Relaxed structures: Fe3Si

In Fe3Si, one Fe atom in 24 (next to 8 Fe) was replaced by Al, Mo or Sn. All runs used one cell of 32 atoms, in which the atoms and the lattice relaxed.

Al substituting for Fe (next to 8 Fe) in Fe3Si (Fm-3m), 1 in 24, spin-polarized, relaxed in r2SCAN:
{"group": "Fm-3m", "cell": {"a": 11.263}, "sites": [["Al", "4a", 0, 0, 0], ["Fe", "4b", 0, 0, 0.5], ["Fe", "24d", 0, 0.25, 0.25], ["Fe", "32f", 0.1248, 0.1248, 0.3752], ["Fe", "32f", 0.1249, 0.1249, 0.1249], ["Si", "8c", 0.25, 0.25, 0.25], ["Si", "24e", 0, 0, 0.2498]]}

Al substituting for Fe (next to 8 Fe) in Fe3Si (Fm-3m), 1 in 24, spin-polarized, relaxed in PBEsol:
{"group": "Fm-3m", "cell": {"a": 11.037}, "sites": [["Al", "4a", 0, 0, 0], ["Fe", "4b", 0, 0, 0.5], ["Fe", "24d", 0, 0.25, 0.25], ["Fe", "32f", 0.1252, 0.1252, 0.3748], ["Fe", "32f", 0.1259, 0.1259, 0.1259], ["Si", "8c", 0.25, 0.25, 0.25], ["Si", "24e", 0, 0, 0.2503]]}

Mo substituting for Fe (next to 8 Fe) in Fe3Si (Fm-3m), 1 in 24, spin-polarized, relaxed in r2SCAN:
{"group": "Fm-3m", "cell": {"a": 11.273}, "sites": [["Fe", "4b", 0, 0, 0.5], ["Fe", "24d", 0, 0.25, 0.25], ["Fe", "32f", 0.1242, 0.1242, 0.3758], ["Fe", "32f", 0.1268, 0.1268, 0.1268], ["Mo", "4a", 0, 0, 0], ["Si", "8c", 0.25, 0.25, 0.25], ["Si", "24e", 0, 0, 0.2494]]}

Mo substituting for Fe (next to 8 Fe) in Fe3Si (Fm-3m), 1 in 24, spin-polarized, relaxed in PBEsol:
{"group": "Fm-3m", "cell": {"a": 11.088}, "sites": [["Fe", "4b", 0, 0, 0.5], ["Fe", "24d", 0, 0.25, 0.25], ["Fe", "32f", 0.1254, 0.1254, 0.3746], ["Fe", "32f", 0.1258, 0.1258, 0.1258], ["Mo", "4a", 0, 0, 0], ["Si", "8c", 0.25, 0.25, 0.25], ["Si", "24e", 0, 0, 0.2529]]}

Sn substituting for Fe (next to 8 Fe) in Fe3Si (Fm-3m), 1 in 24, spin-polarized, relaxed in r2SCAN:
{"group": "Fm-3m", "cell": {"a": 11.357}, "sites": [["Fe", "4b", 0, 0, 0.5], ["Fe", "24d", 0, 0.25, 0.25], ["Fe", "32f", 0.1259, 0.1259, 0.3741], ["Fe", "32f", 0.1265, 0.1265, 0.1265], ["Si", "8c", 0.25, 0.25, 0.25], ["Si", "24e", 0, 0, 0.2593], ["Sn", "4a", 0, 0, 0]]}

Sn substituting for Fe (next to 8 Fe) in Fe3Si (Fm-3m), 1 in 24, spin-polarized, relaxed in PBEsol:
{"group": "Fm-3m", "cell": {"a": 11.124}, "sites": [["Fe", "4b", 0, 0, 0.5], ["Fe", "24d", 0, 0.25, 0.25], ["Fe", "32f", 0.1252, 0.1252, 0.3748], ["Fe", "32f", 0.1284, 0.1284, 0.1284], ["Si", "8c", 0.25, 0.25, 0.25], ["Si", "24e", 0, 0, 0.2557], ["Sn", "4a", 0, 0, 0]]}
